Hexagonal ScNbB4 from first principles

This crystal was derived from TiNbB4 (P6/mmm) by replacing Ti by Sc.

We optimised the atoms and lattice with plane-wave r2SCAN in our DFT code, keeping the symmetry. For comparison we relaxed it with PBEsol (our DFT code), the machine-learned potential PET-OMAD-S and LAK (VASP).

Computing times, on virtual CPUs of a shared Intel Xeon (Granite Rapids) server
Method | k-points | One run
r2SCAN (our DFT code) | 13×13×5 | 21 s on 1 CPU
r2SCAN (VASP) | 13×13×5 | not given
PBEsol (our DFT code) | 13×13×5 | 16 s on 1 CPU
LAK (VASP) | 13×13×5 | not given
PET-OMAD-S | n/a | under 1 s on 1 CPU
One run is the wall time to compute the 6-atom cell from scratch, at fixed geometry with those k-points, plus any analysis of its bands, orbitals and charges, which differs between methods.

The density of states is a broadened average over interpolated bands, and can be 20% or more from the value at the Fermi level itself.

The crystal is hexagonal (P6/mmm). Its primitive cell in extended XYZ format, in Å:
6
Lattice="3.0915 0 0 -1.5457 2.6773 0 0 0 6.8982" pbc="T T T"
B 0 1.785 5.207
B 0 1.785 1.691
B 1.546 0.892 5.207
B 1.546 0.892 1.691
Sc 0 0 3.449
Nb 0 0 0

Property | r2SCAN | PBEsol | PET-OMAD-S | LAK
Formation energy (eV/atom) | −0.950 | −0.956 | −0.918 | −0.885
Volume per atom (Å³) | 9.52 | 9.34 | 9.35 | 9.75
Bulk modulus (GPa) | 243 | 249 | 215 | n/a
Density of states at E_F (states/eV per atom) | 0.15 | 0.16 | n/a | 0.15
Shear modulus (GPa) | 246 | 247 | 203 | n/a
Debye temperature from elasticity (K) | 1051 | 1051 | 955 | n/a
Highest phonon at Γ (cm⁻¹) | n/a | 831 | 786 | n/a

It has no band gap in r2SCAN, and the states at the Fermi level are mainly Nb d, B p and Sc d.

At 0 K, PBEsol finds no imaginary vibration at the zone centre.